Orthorhombic SnW3O8 from first principles

This crystal was modelled from SnO2 (P42/mnm) by replacing 75% of the Sn by W in an ordered pattern.

PBEsol: plane-wave DFT (VASP), gave the structure
PBE: plane-wave DFT (Quantum ESPRESSO), relaxed for itself

Computing times, on virtual CPUs of a shared server
Method | k-points | One run
PBEsol (VASP) | 7×7×7 | not given
PBE (Quantum ESPRESSO) | 7×7×7 | 4.1 min on 8 CPUs
LAK (VASP) | 7×7×7 | not given
One run is the wall time to compute the 12-atom cell from scratch, at fixed geometry with those k-points, plus any analysis of its bands, orbitals and charges, which differs between methods.

The thermal expansion is from quasi-harmonic theory to first order, for the perfect crystal. Against 85 measured crystals, PBEsol's mean coefficient was typically 8% off in insulators and 12% in metals, mostly too low, and one time in ten a quarter off or more. The phonons were computed in supercells, with k-meshes of their own and a smearing of 0.3 eV. The heat capacity is that of harmonic phonons and any free electrons at the static lattice, with the work of expansion. Against 97 measured crystals, PBEsol's heat capacity was typically 1.5% off, and one time in ten 5% or more.

data_SnW3O8
_symmetry_space_group_name_H-M 'Immm'
_symmetry_Int_Tables_number 71
_cell_length_a 5.907
_cell_length_b 6.742
_cell_length_c 6.955
_cell_angle_alpha 90
_cell_angle_beta 90
_cell_angle_gamma 90
loop_
_atom_site_label
_atom_site_fract_x
_atom_site_fract_y
_atom_site_fract_z
O1 0.2591 0.2076 0
O2 0 0 0.3126
O3 0 0.5 0.2211
W1 0.2228 0.5 0
Sn1 0 0 0
W2 0.5 0 0

At 0 K, PBEsol finds no imaginary vibration at the zone centre.

Method | Formation energy (eV/atom) | Volume per atom (Å³) | Mean linear thermal expansion coefficient at 300 K (10⁻⁶/K) | Heat capacity at constant pressure at 300 K (J/(K·mol of atoms))
PBEsol | −1.820 | 11.54 | 5.11 | 19.6
PBE | −1.684 | 11.92 | n/a | n/a

It has no band gap in PBEsol, and the states at the Fermi level are mainly W d.